Crystal record: AgRh3Ni4Pt (Cm)

This crystal was built from Rh4Pt5 (I4/mmm) by replacing 25% of the Rh by Ag in an ordered pattern, then replacing 80% of the Pt by Ni in an ordered pattern.

Method
Structure relaxed by r2SCAN in our DFT code. Relaxed separately: PBEsol (our DFT code) and the machine-learned potential PET-OMat-S.

Computing times, on virtual CPUs of a shared AMD EPYC server
Method | k-points | One run
r2SCAN (our DFT code) | 8×8×8 | 3.9 min on 4 CPUs
r2SCAN (VASP) | 8×8×8 | not given
PBEsol (our DFT code) | 8×8×8 | 3.1 min on 4 CPUs
r2SCAN+rVV10 (our DFT code) | 8×8×8 | 4.5 min on 2 CPUs
HSE06 (our DFT code) | 8×8×8 | 7.5 min on 16 CPUs
PET-OMat-S | n/a | under 1 s on 1 CPU
One run is the wall time to compute the 9-atom cell from scratch, at fixed geometry with those k-points, plus any analysis of its bands, orbitals and charges, which differs between methods.

r2SCAN tends to overstate a metal's moments. Bulk AgRh3Ni4Pt was computed with parallel spins. At its relaxed geometry under PBEsol, the lower of two antiparallel starts ends within 15 meV per magnetic atom, so the true order is left open. That test may not hold for r2SCAN, which finds much larger moments.

Structure
The crystal is monoclinic, Cm (No. 8), with a = 11.295 Å, b = 3.691 Å, c = 7.993 Å, β = 134.7°. Its sites are Ag 2a (0.3388, 0, 0.006); Rh 2a (0.6635, 0, 0.009), 2a (0.6684, 0, 0.337), 2a (0.3285, 0, 0.661); Ni 2a (0.0085, 0, 0.003), 2a (0.3311, 0, 0.335), 2a (0.6558, 0, 0.647), 2a (0.0058, 0, 0.345); Pt 2a (0.9996, 0, 0.657).

Properties
Property | r2SCAN | PBEsol | PET-OMat-S
Formation energy (eV/atom) | 0.094 | 0.123 | 0.107
Spin moment per atom (μB) | 0.76 | 0.49 | n/a
Volume per atom (Å³) | 13.15 | 12.80 | 13.34
Bulk modulus (GPa) | n/a | n/a | 180

It has no band gap in r2SCAN, and the states at the Fermi level are mainly Ni d and Rh d.

Stability
At 0 K, PET-OMat-S finds no imaginary vibration in a supercell of 72 atoms. In r2SCAN it is unstable against its elements.